Bi2Al2Te3S3 (Pm)

Bi2Al2Te3S3 was derived from BiInSe3 (R3m) by replacing Se by S, then replacing 50% of the S by Te in an ordered pattern, then replacing In by Al.

Method
HSE06+D3: hybrid DFT (VASP), gave the structure
r2SCAN+D3(BJ): meta-GGA DFT (our DFT code), relaxed for itself
r2SCAN+rVV10: meta-GGA DFT (our DFT code), relaxed for itself

Computing times, on virtual CPUs of a shared AMD EPYC server
Method | k-points | One run
HSE06+D3 (VASP) | 4×3×2 | not given
r2SCAN+D3(BJ) (our DFT code) | 6×4×3 | 1.7 min on 1 CPU
r2SCAN+rVV10 (our DFT code) | 6×4×3 | 64 s on 1 CPU
sX-LDA (VASP) | 4×2×2 | not given
One run is the wall time to compute the 10-atom cell from scratch, at fixed geometry with those k-points, plus any analysis of its bands, orbitals and charges, which differs between methods. Semilocal runs correct the energies, forces and stresses of HSE06+D3 (VASP) for a coarse k-mesh, and a single run's time leaves them out.

Spin-orbit coupling is left out of the properties listed below, though the crystal holds Bi and Te. The formation energy's elemental references include the S8 molecule. HSE06+D3 (VASP): In tests on layered crystals, this functional mostly had a layer's own lattice within 1%, but put the layers 2 to 3% too far apart. The HSE06+D3 k-mesh is coarse, which can put its gap about 0.05 eV off.

Structure
Monoclinic, Pm (No. 6), with a = 6.945 Å, b = 3.858 Å, c = 10.115 Å, β = 98.0°
S 1b (0.861, 1/2, 0.1314), 1b (0.145, 1/2, 0.7925), 1b (0.335, 1/2, 0.5176)
Te 1a (0.361, 0, 0.1982), 1a (0.619, 0, 0.7828), 1a (0.858, 0, 0.4797)
Al 1a (0.217, 0, 0.6410), 1b (0.664, 1/2, 0.5893)
Bi 1a (0.996, 0, 0.9894), 1b (0.487, 1/2, 0.0077)

Properties
Property | Method and value
Band gap (eV) | HSE06+D3 gives 0.94, r2SCAN+D3(BJ) gives 0.68, r2SCAN+rVV10 gives 0.66
Formation energy (eV/atom) | r2SCAN+D3(BJ) gives −0.511, r2SCAN+rVV10 gives −0.512
Volume per atom (Å³) | HSE06+D3 gives 26.84, r2SCAN+D3(BJ) gives 26.75, r2SCAN+rVV10 gives 26.85
Harmonic-mean electron mass (m_e) | r2SCAN+D3(BJ) gives 0.258, r2SCAN+rVV10 gives 0.255

In HSE06+D3 the gap is indirect. rVV10 in our DFT code disagrees on the band gap, giving 0.41 eV.